Relaxed structures from a DFT study of As on O's site in HfSiO4 (I41/amd)

They can include metastable forms and reference structures, such as a clean host or a free molecule. Learned potentials proposed many of the starting structures, and made any amorphous part.

A periodic cell (AsHf16O63Si16, charge +2, net moment 1 μB), relaxed in DD-RSH-CAM:
96
Lattice="6.5812 -6.5812 5.9708 6.5812 6.5812 5.9708 -6.5812 -6.5812 5.9708" pbc="T T T"
O 1.155 -1.637 2.593
O -1.273 -1.77 2.728
Si -0.001 -1.647 3.729
Hf 3.301 1.653 3.724
O 3.259 -2.845 4.135
O 3.289 -0.438 4.144
O 0.047 -2.837 4.818
O -0.019 -0.399 4.754
Si 3.294 -1.646 5.218
Hf -0.01 -4.918 5.251
O -2.116 -4.925 5.64
O 4.547 -4.768 5.569
O 2.104 1.626 5.647
O 4.511 1.626 5.632
O -4.55 -4.997 5.666
O 2.12 -4.992 5.682
O 4.506 -1.68 6.292
O 2.099 -1.646 6.3
Hf 6.659 4.625 6.58
Si -3.32 -4.935 6.719
Si 3.367 -4.845 6.655
Hf 0.006 -1.642 6.694
Hf 6.601 -1.617 6.701
Si 3.309 1.597 6.707
O -0.005 -6.126 7.121
O 0.017 -3.724 7.136
O 6.663 -3.66 7.117
O 6.584 2.726 7.122
O 6.57 0.388 7.152
As 5.691 -6.333 7.411
O 3.873 -6.178 7.592
O -3.324 -6.131 7.806
O 3.279 -3.786 7.837
O -3.306 -3.724 7.778
O 3.328 0.408 7.79
O 3.284 2.788 7.806
Hf 3.261 -8.38 8.204
Hf -3.292 -8.215 8.224
Si 0.02 -4.932 8.203
Hf 3.3 -1.643 8.202
Si 6.58 1.565 8.244
Si 6.505 -4.533 8.429
O -1.208 -8.22 8.612
O 1.209 -8.196 8.602
O -1.194 -1.651 8.6
O 1.223 -1.632 8.592
O 7.802 -1.617 8.634
O 5.391 -1.68 8.651
O 1.252 -5.009 9.249
O -1.183 -4.942 9.281
O 7.771 -4.816 9.337
O 5.372 1.639 9.3
O 7.782 1.623 9.312
O 5.329 -4.504 9.507
Si 0 -8.214 9.667
Si 0.02 -1.643 9.659
Si 6.607 -1.603 9.719
Hf 3.312 1.619 9.713
Hf 9.86 1.642 9.684
Hf 3.273 -4.857 9.845
O 3.3 -7.002 10.047
O 3.228 -9.44 10.124
O 9.851 -2.856 10.094
O 3.233 -2.822 10.145
O 3.308 -0.43 10.114
O 9.946 -0.436 10.156
O 0.034 -9.419 10.73
O 0.063 -2.916 10.685
O -0.006 -7.03 10.762
O 6.675 -2.777 10.835
O 0.03 -0.464 10.76
O 6.576 -0.393 10.779
Hf 0.031 -11.444 11.029
Si 3.29 -8.193 11.163
Hf -0.018 -5.012 11.161
Si 9.897 -1.675 11.189
Si 3.308 -1.613 11.201
Hf 6.598 -4.892 11.264
O 2.069 -4.935 11.635
O 4.472 -4.951 11.683
O 2.091 -8.173 12.247
O 4.499 -8.207 12.235
O 11.107 -1.86 12.243
O 2.098 -1.631 12.266
O 4.503 -1.633 12.275
O 8.716 -1.594 12.301
Si 3.262 -4.941 12.735
Hf 6.589 -1.61 12.67
O 6.597 -6.137 13.082
O 6.606 -3.716 13.101
O 3.26 -6.14 13.802
O 3.248 -3.724 13.782
Si 6.594 -4.937 14.145
Hf 3.3 -8.231 14.171
O 5.387 -4.93 15.209
O 7.801 -4.938 15.22

A periodic cell (AsHf16O63Si16, charge +1), relaxed in DD-RSH-CAM:
96
Lattice="6.5812 -6.5812 5.9708 6.5812 6.5812 5.9708 -6.5812 -6.5812 5.9708" pbc="T T T"
O 1.169 -1.689 2.61
O -1.272 -1.947 2.744
Si -0.019 -1.679 3.714
Hf 3.299 1.664 3.733
O 3.232 -2.813 4.111
O 3.297 -0.419 4.148
O -0.037 -0.419 4.736
O 0.063 -2.847 4.842
Si 3.293 -1.633 5.214
Hf -0.02 -4.924 5.261
O 4.465 -4.636 5.494
O -2.132 -4.924 5.648
O 4.511 1.634 5.641
O -4.57 -4.989 5.673
O 2.09 -4.999 5.699
O 2.105 1.626 5.656
O 4.503 -1.668 6.289
O 2.1 -1.635 6.295
Si 3.366 -4.835 6.643
Hf 6.648 4.627 6.626
Si -3.342 -4.927 6.722
Hf 0.008 -1.654 6.687
Hf 6.601 -1.614 6.697
Si 3.308 1.603 6.717
O -0.02 -6.137 7.133
O 0.005 -3.735 7.142
O 6.586 2.709 7.122
O 6.702 -3.587 7.183
O 6.564 0.386 7.157
As 5.792 -6.255 7.264
O 3.92 -6.15 7.546
O -3.337 -6.121 7.812
O 3.276 -3.776 7.835
O -3.314 -3.715 7.782
O 3.325 0.409 7.793
O 3.273 2.793 7.811
Hf 3.313 -8.365 8.201
Hf -3.3 -8.209 8.224
Si 0.02 -4.941 8.209
Hf 3.302 -1.641 8.204
Si 6.564 1.559 8.253
Si 6.526 -4.565 8.422
O -1.202 -8.23 8.616
O 1.222 -8.204 8.603
O -1.192 -1.673 8.596
O 1.226 -1.672 8.58
O 5.386 -1.657 8.665
O 7.813 -1.581 8.654
O 1.262 -5.014 9.241
O -1.182 -4.942 9.288
O 5.358 1.62 9.309
O 7.769 1.622 9.317
O 7.786 -4.8 9.367
O 5.343 -4.513 9.504
Si 0.012 -8.223 9.67
Si 0.027 -1.67 9.656
Si 6.608 -1.601 9.725
Hf 3.282 1.626 9.723
Hf 9.847 1.667 9.681
Hf 3.296 -4.859 9.824
O 3.327 -7.005 10.033
O 3.205 -9.441 10.137
O 9.856 -2.842 10.098
O 3.294 -0.432 10.118
O 3.239 -2.826 10.152
O 9.96 -0.419 10.162
O 0.032 -9.412 10.749
O 0.001 -7.023 10.75
O 0.063 -2.931 10.696
O 0.048 -0.483 10.724
O 6.675 -2.777 10.839
O 6.573 -0.398 10.795
Hf -0.033 -11.466 11.049
Si 3.29 -8.19 11.161
Hf -0.011 -5.009 11.168
Si 9.905 -1.659 11.192
Si 3.303 -1.614 11.207
Hf 6.599 -4.905 11.256
O 2.077 -4.945 11.623
O 4.477 -4.953 11.678
O 4.498 -8.208 12.233
O 2.096 -8.145 12.248
O 11.113 -1.861 12.242
O 2.095 -1.632 12.275
O 4.502 -1.63 12.278
O 8.726 -1.582 12.302
Si 3.265 -4.942 12.727
Hf 6.598 -1.621 12.681
O 6.596 -6.151 13.076
O 6.604 -3.73 13.1
O 3.26 -6.136 13.797
O 3.247 -3.722 13.772
Si 6.594 -4.953 14.147
Hf 3.301 -8.221 14.173
O 7.799 -4.961 15.214
O 5.373 -4.943 15.193

A periodic cell (AsHf16O63Si16, net moment 1 μB), relaxed in DD-RSH-CAM:
96
Lattice="6.5812 -6.5812 5.9708 6.5812 6.5812 5.9708 -6.5812 -6.5812 5.9708" pbc="T T T"
O -1.25 -1.881 2.711
O 1.221 -1.814 2.658
Si -0.003 -1.68 3.703
Hf 3.296 1.661 3.749
O 3.313 -2.843 4.139
O 3.282 -0.433 4.134
O -0.004 -0.415 4.725
O 0.026 -2.843 4.842
Si 3.299 -1.637 5.212
Hf -0.005 -4.916 5.257
O -4.517 -4.915 5.612
O 4.484 -4.853 5.583
O 4.513 1.632 5.64
O -2.106 -4.936 5.659
O 2.086 -4.945 5.662
O 2.105 1.621 5.681
O 2.096 -1.633 6.28
O 4.505 -1.625 6.287
Hf 6.619 4.59 6.595
Si -3.332 -4.929 6.713
Si 3.318 -4.92 6.706
Hf 0.006 -1.654 6.675
Hf 6.589 -1.594 6.694
Si 3.316 1.629 6.732
O -0.004 -6.135 7.136
O -0.001 -3.732 7.139
O 6.58 2.695 7.12
O 6.638 -3.514 7.214
O 6.577 0.385 7.158
As 6.389 -6.243 7.255
O -3.374 -6.133 7.795
O 3.395 -6.131 7.783
O -3.314 -3.725 7.786
O 3.306 -3.725 7.789
O 3.33 0.428 7.804
O 3.302 2.832 7.804
Hf 3.321 -8.252 8.206
Hf -3.308 -8.237 8.207
Si 0.003 -4.936 8.207
Hf 3.303 -1.644 8.204
Si 6.577 1.555 8.254
Si 6.581 -4.507 8.445
O -1.207 -8.223 8.608
O 1.213 -8.22 8.604
O -1.203 -1.682 8.572
O 1.217 -1.682 8.564
O 5.375 -1.611 8.672
O 7.809 -1.584 8.675
O -1.206 -4.96 9.273
O 1.217 -4.967 9.267
O 5.373 1.62 9.311
O 7.784 1.619 9.308
O 7.814 -4.648 9.446
O 5.356 -4.562 9.472
Si 0.011 -1.676 9.63
Si 0.004 -8.228 9.665
Hf 3.294 -4.918 9.722
Si 6.592 -1.585 9.73
Hf 3.296 1.646 9.711
Hf 9.859 1.648 9.706
O 3.235 -9.436 10.128
O 3.317 -7.016 10.098
O 3.255 -2.846 10.118
O 9.901 -2.846 10.11
O 3.271 -0.436 10.125
O 9.922 -0.434 10.136
O 0.003 -7.02 10.737
O 0.02 -2.936 10.673
O 0.02 -0.483 10.673
O 0.006 -9.411 10.75
O 6.613 -2.764 10.844
O 6.579 -0.385 10.801
Hf -0.005 -11.476 11.05
Si 3.289 -8.217 11.183
Hf 0.001 -5.011 11.155
Si 9.896 -1.652 11.193
Si 3.294 -1.645 11.188
Hf 6.585 -4.894 11.256
O 2.072 -4.953 11.611
O 4.481 -4.965 11.655
O 4.498 -8.225 12.247
O 2.088 -8.181 12.262
O 11.107 -1.753 12.251
O 2.083 -1.705 12.252
O 4.489 -1.629 12.271
O 8.698 -1.619 12.275
Si 3.269 -4.952 12.703
Hf 6.592 -1.617 12.68
O 6.583 -6.153 13.076
O 6.584 -3.729 13.099
O 3.263 -6.148 13.781
O 3.268 -3.741 13.767
Si 6.584 -4.953 14.144
Hf 3.29 -8.225 14.177
O 7.799 -4.951 15.196
O 5.369 -4.944 15.198

A periodic cell (AsHf16O63Si16, charge -1), relaxed in DD-RSH-CAM:
96
Lattice="6.5812 -6.5812 5.9708 6.5812 6.5812 5.9708 -6.5812 -6.5812 5.9708" pbc="T T T"
O 1.211 -1.788 2.647
O -1.271 -1.987 2.768
Si -0.01 -1.688 3.702
Hf 3.283 1.652 3.747
O 3.282 -2.823 4.116
O 3.285 -0.431 4.146
O -0.015 -0.43 4.736
O 0.058 -2.845 4.853
Si 3.3 -1.642 5.213
Hf -0.014 -4.919 5.253
O 4.399 -4.766 5.527
O -4.516 -4.937 5.616
O 4.503 1.632 5.646
O -2.109 -4.938 5.662
O 2.052 -4.931 5.652
O 2.099 1.623 5.683
O 2.103 -1.639 6.288
O 4.507 -1.642 6.288
Hf 6.663 4.673 6.608
Si -3.337 -4.939 6.716
Si 3.289 -4.933 6.705
Hf 0.01 -1.655 6.678
Hf 6.595 -1.617 6.702
Si 3.307 1.626 6.737
O -0.011 -6.14 7.148
O -0.01 -3.735 7.149
O 6.584 2.719 7.11
O 6.695 -3.545 7.213
O 6.566 0.392 7.154
As 5.999 -6.265 7.272
O -3.345 -6.139 7.801
O 3.147 -6.135 7.788
O -3.318 -3.729 7.78
O 3.32 -3.736 7.796
O 3.327 0.416 7.798
O 3.267 2.816 7.821
Hf 3.336 -8.254 8.198
Hf -3.307 -8.233 8.21
Si -0.001 -4.938 8.218
Hf 3.311 -1.653 8.206
Si 6.562 1.576 8.24
Si 6.58 -4.621 8.397
O -1.206 -8.232 8.624
O 1.215 -8.243 8.617
O -1.198 -1.679 8.586
O 1.222 -1.687 8.569
O 5.384 -1.626 8.67
O 7.813 -1.575 8.672
O -1.214 -4.958 9.28
O 1.2 -4.942 9.293
O 5.361 1.622 9.306
O 7.769 1.625 9.297
O 7.811 -4.716 9.429
O 5.383 -4.526 9.501
Si 0.019 -1.681 9.639
Si 0.009 -8.245 9.682
Hf 3.301 -4.926 9.711
Si 6.6 -1.598 9.733
Hf 3.275 1.646 9.716
Hf 9.846 1.655 9.707
O 3.212 -9.443 10.144
O 3.346 -7.021 10.098
O 3.261 -2.851 10.12
O 9.871 -2.855 10.088
O 3.292 -0.445 10.122
O 9.926 -0.446 10.154
O 0.009 -7.026 10.744
O 0.029 -2.927 10.685
O 0.046 -0.49 10.688
O 0.003 -9.424 10.772
O 6.575 -0.392 10.798
O 6.646 -2.764 10.856
Hf -0.025 -11.516 11.132
Si 3.295 -8.22 11.185
Hf -0.003 -4.996 11.169
Hf 6.58 -4.891 11.247
Si 3.321 -1.65 11.187
Si 9.888 -1.682 11.194
O 2.079 -4.963 11.609
O 4.483 -4.975 11.663
O 11.078 -1.866 12.249
O 2.096 -8.169 12.266
O 4.502 -8.239 12.252
O 2.12 -1.697 12.257
O 4.513 -1.64 12.269
O 8.686 -1.639 12.269
Si 3.27 -4.959 12.705
Hf 6.607 -1.626 12.697
O 6.581 -6.16 13.087
O 6.578 -3.74 13.114
O 3.264 -6.154 13.784
O 3.269 -3.743 13.762
Hf 3.293 -8.23 14.181
Si 6.579 -4.963 14.167
O 5.366 -4.96 15.221
O 7.796 -4.975 15.213

A periodic cell (AsHf16O63Si16, charge +3), relaxed in HSE06:
96
Lattice="6.5812 -6.5812 5.9708 6.5812 6.5812 5.9708 -6.5812 -6.5812 5.9708" pbc="T T T"
O 1.131 -1.572 2.545
O -1.275 -1.326 2.76
Hf 3.3 1.641 3.72
Si 0.068 -1.56 3.759
O 3.285 -2.882 4.145
O 3.273 -0.453 4.139
O -0.014 -2.816 4.748
O 0.071 -0.355 4.815
Hf -0.003 -4.909 5.226
Si 3.299 -1.666 5.219
O -4.528 -5.004 5.647
O -2.089 -4.926 5.63
O 4.518 1.618 5.62
O 2.097 1.651 5.649
O 2.139 -4.977 5.655
O 4.638 -4.926 5.678
O 2.091 -1.677 6.296
O 4.518 -1.698 6.295
Hf 6.707 4.639 6.484
Si -3.298 -4.943 6.714
Si 3.363 -4.869 6.669
Hf 0.006 -1.617 6.701
Hf 6.601 -1.648 6.719
Si 3.313 1.602 6.704
O 0.013 -6.119 7.101
O 6.629 -3.795 7.081
O 0.023 -3.702 7.111
O 6.583 0.38 7.138
O 6.559 2.766 7.121
As 5.563 -6.497 7.56
O 3.759 -6.226 7.644
O -3.313 -6.149 7.797
O 3.282 -3.793 7.841
O -3.293 -3.728 7.778
O 3.33 0.402 7.784
O 3.306 2.801 7.811
Hf 3.171 -8.379 8.216
Hf -3.278 -8.221 8.217
Si 0.017 -4.918 8.187
Hf 3.304 -1.652 8.191
Si 6.59 1.572 8.225
Si 6.484 -4.604 8.442
O -1.226 -8.205 8.612
O 1.188 -8.196 8.605
O 5.395 -1.707 8.632
O 7.805 -1.656 8.617
O -1.201 -1.628 8.591
O 1.233 -1.6 8.582
O 1.248 -5.006 9.246
O -1.194 -4.949 9.267
O 7.77 -4.861 9.329
O 5.377 1.643 9.287
O 7.796 1.636 9.3
O 5.312 -4.517 9.524
Si 0.022 -1.62 9.637
Si -0.025 -8.21 9.679
Si 6.609 -1.612 9.711
Hf 3.331 1.612 9.703
Hf 9.864 1.615 9.681
Hf 3.25 -4.861 9.851
O 3.292 -9.431 10.101
O 3.226 -6.988 10.071
O 9.859 -2.873 10.092
O 3.235 -2.825 10.128
O 3.336 -0.424 10.097
O 9.949 -0.447 10.164
O 0.068 -2.917 10.644
O 0.023 -9.428 10.738
O -0.01 -7.034 10.78
O 6.678 -2.783 10.834
O 0.033 -0.452 10.774
O 6.581 -0.383 10.761
Hf 0.073 -11.438 11.027
Si 3.287 -8.191 11.172
Hf -0.024 -5.023 11.15
Si 9.9 -1.694 11.199
Si 3.336 -1.613 11.183
Hf 6.596 -4.864 11.292
O 2.046 -4.912 11.641
O 4.472 -4.963 11.689
O 4.509 -8.18 12.234
O 2.117 -1.625 12.249
O 2.08 -8.23 12.254
O 11.103 -1.883 12.282
O 4.522 -1.637 12.27
O 8.697 -1.608 12.301
Si 3.253 -4.943 12.738
Hf 6.579 -1.595 12.659
O 6.591 -6.125 13.103
O 6.593 -3.685 13.116
O 3.24 -6.153 13.807
O 3.246 -3.718 13.786
Hf 3.302 -8.244 14.17
Si 6.587 -4.915 14.157
O 5.383 -4.919 15.236
O 7.815 -4.908 15.22

A periodic cell (AsHf16O63Si16, charge +3), relaxed in DD-RSH-CAM:
96
Lattice="6.5812 -6.5812 5.9708 6.5812 6.5812 5.9708 -6.5812 -6.5812 5.9708" pbc="T T T"
O 1.126 -1.582 2.554
O -1.272 -1.307 2.769
Hf 3.296 1.645 3.721
Si 0.069 -1.558 3.761
O 3.295 -2.874 4.148
O 3.276 -0.46 4.139
O -0.019 -2.806 4.747
O 0.074 -0.364 4.818
Hf -0.001 -4.91 5.226
Si 3.301 -1.666 5.218
O -4.523 -4.991 5.645
O -2.098 -4.929 5.633
O 4.51 1.614 5.622
O 2.16 -4.973 5.653
O 4.641 -4.921 5.675
O 2.103 1.65 5.654
O 2.1 -1.677 6.291
O 4.51 -1.692 6.295
Hf 6.714 4.634 6.466
Si -3.302 -4.941 6.714
Si 3.377 -4.873 6.667
Hf 0.006 -1.618 6.699
Hf 6.6 -1.644 6.726
Si 3.313 1.602 6.704
O 0.023 -6.116 7.104
O 6.622 -3.788 7.101
O 0.021 -3.714 7.11
O 6.584 0.389 7.139
O 6.558 2.763 7.121
As 5.558 -6.514 7.575
O 3.776 -6.231 7.628
O -3.322 -6.141 7.795
O 3.291 -3.809 7.84
O -3.295 -3.734 7.778
O 3.327 0.41 7.783
O 3.306 2.795 7.809
Hf 3.162 -8.385 8.214
Hf -3.277 -8.22 8.221
Si 0.019 -4.921 8.186
Hf 3.304 -1.651 8.186
Si 6.589 1.577 8.223
Si 6.48 -4.606 8.448
O -1.217 -8.207 8.612
O 1.18 -8.207 8.607
O 5.401 -1.694 8.636
O 7.799 -1.651 8.622
O -1.193 -1.629 8.585
O 1.227 -1.613 8.576
O 1.238 -4.999 9.249
O -1.187 -4.955 9.262
O 7.757 -4.854 9.338
O 5.384 1.642 9.285
O 7.788 1.636 9.297
O 5.316 -4.534 9.529
Si 0.022 -1.627 9.627
Si -0.026 -8.214 9.68
Si 6.609 -1.608 9.711
Hf 3.334 1.609 9.701
Hf 9.864 1.616 9.684
Hf 3.249 -4.85 9.862
O 3.29 -9.419 10.099
O 3.223 -6.991 10.075
O 9.863 -2.868 10.095
O 3.247 -2.815 10.127
O 3.327 -0.429 10.1
O 9.946 -0.456 10.165
O 0.061 -2.915 10.638
O 0.021 -9.422 10.74
O -0.009 -7.042 10.775
O 6.665 -2.775 10.83
O 0.043 -0.465 10.757
O 6.583 -0.389 10.761
Hf 0.07 -11.432 11.02
Hf -0.029 -5.03 11.148
Si 3.285 -8.189 11.172
Si 9.9 -1.696 11.2
Si 3.336 -1.611 11.182
Hf 6.597 -4.865 11.293
O 2.051 -4.908 11.646
O 4.459 -4.953 11.694
O 4.499 -8.181 12.233
O 2.125 -1.639 12.245
O 2.085 -8.228 12.253
O 11.096 -1.878 12.28
O 4.515 -1.628 12.268
O 8.702 -1.618 12.3
Si 3.25 -4.94 12.742
Hf 6.577 -1.597 12.655
O 6.591 -6.117 13.104
O 6.594 -3.695 13.114
O 3.242 -6.143 13.808
O 3.244 -3.725 13.791
Hf 3.302 -8.242 14.173
Si 6.589 -4.916 14.156
O 5.394 -4.917 15.233
O 7.808 -4.905 15.218

A periodic cell (AsHf16O63Si16, charge +5), relaxed in r2SCAN:
96
Lattice="6.5812 -6.5812 5.9708 6.5812 6.5812 5.9708 -6.5812 -6.5812 5.9708" pbc="T T T"
O 1.146 -1.639 2.555
O -1.262 -1.371 2.737
Si 0.067 -1.67 3.758
Hf 3.385 1.589 3.756
O 3.23 -2.891 4.121
O 3.25 -0.467 4.129
O -0.046 -2.909 4.753
O 0.121 -0.477 4.838
Hf -0.023 -4.933 5.232
Si 3.251 -1.682 5.207
O 2.081 -4.977 5.645
O -2.1 -4.929 5.633
O 4.585 -4.876 5.643
O 2.082 1.64 5.635
O 4.532 1.591 5.646
O -4.568 -5 5.665
O 2.058 -1.7 6.313
O 4.484 -1.691 6.261
Si 3.312 -4.834 6.65
Hf 6.528 -1.58 6.6
Hf 6.686 4.698 6.593
Si -3.317 -4.959 6.719
Hf 0.007 -1.65 6.743
Si 3.298 1.604 6.708
O 0.001 -6.126 7.132
O 0.011 -3.701 7.111
O 6.668 0.405 7.11
O 6.609 -3.71 7.198
O 6.537 2.807 7.15
O 3.61 -6.191 7.672
O -3.243 -6.177 7.791
O 3.291 -3.754 7.836
O -3.387 -3.724 7.794
O 3.26 0.41 7.796
O 3.342 2.821 7.802
As 5.448 -6.217 7.923
Hf 3.171 -8.381 8.231
Hf -3.289 -8.241 8.205
Si 0.018 -4.901 8.198
Hf 3.256 -1.631 8.185
Si 6.587 1.577 8.226
O 5.352 -1.418 8.517
O -1.234 -8.22 8.614
O 1.18 -8.211 8.621
O 7.77 -1.959 8.647
O -1.188 -1.616 8.638
O 1.222 -1.587 8.636
Si 7.262 -3.645 8.666
O 5.312 -5.227 9.309
O 1.243 -4.978 9.261
O 7.889 -4.976 9.265
O -1.179 -4.901 9.29
O 5.371 1.56 9.299
O 7.791 1.581 9.312
Si -0.039 -8.199 9.694
Si 0.025 -1.584 9.72
Si 6.448 -1.554 9.659
Hf 3.306 1.606 9.705
Hf 9.866 1.626 9.663
Hf 3.217 -4.891 9.808
O 3.276 -9.449 10.109
O 3.201 -7.013 10.076
O 6.437 -3.147 10.143
O 9.904 -2.889 10.119
O 3.35 -2.848 10.095
O 9.883 -0.455 10.123
O 3.303 -0.427 10.118
O 0.064 -2.872 10.742
O -0.006 -9.406 10.768
O -0.034 -6.989 10.756
O 6.626 -0.544 10.85
O 0.008 -0.412 10.881
Hf 0.039 -11.425 11.039
Si 3.263 -8.209 11.192
Hf 6.605 -5.073 11.223
Hf 0.002 -4.962 11.176
Si 9.903 -1.677 11.208
Si 3.344 -1.642 11.183
O 2.07 -4.896 11.62
O 4.511 -4.949 11.605
O 4.574 -1.69 12.237
O 2.058 -8.215 12.289
O 4.51 -8.207 12.257
O 2.12 -1.663 12.257
O 8.663 -1.695 12.29
O 11.136 -1.695 12.307
Si 3.299 -4.941 12.698
Hf 6.573 -1.572 12.787
O 6.597 -3.685 12.972
O 6.582 -6.137 13.088
O 3.278 -6.164 13.773
O 3.282 -3.727 13.769
Si 6.586 -4.874 14.11
Hf 3.395 -8.219 14.166
O 5.381 -4.888 15.209
O 7.796 -4.858 15.212
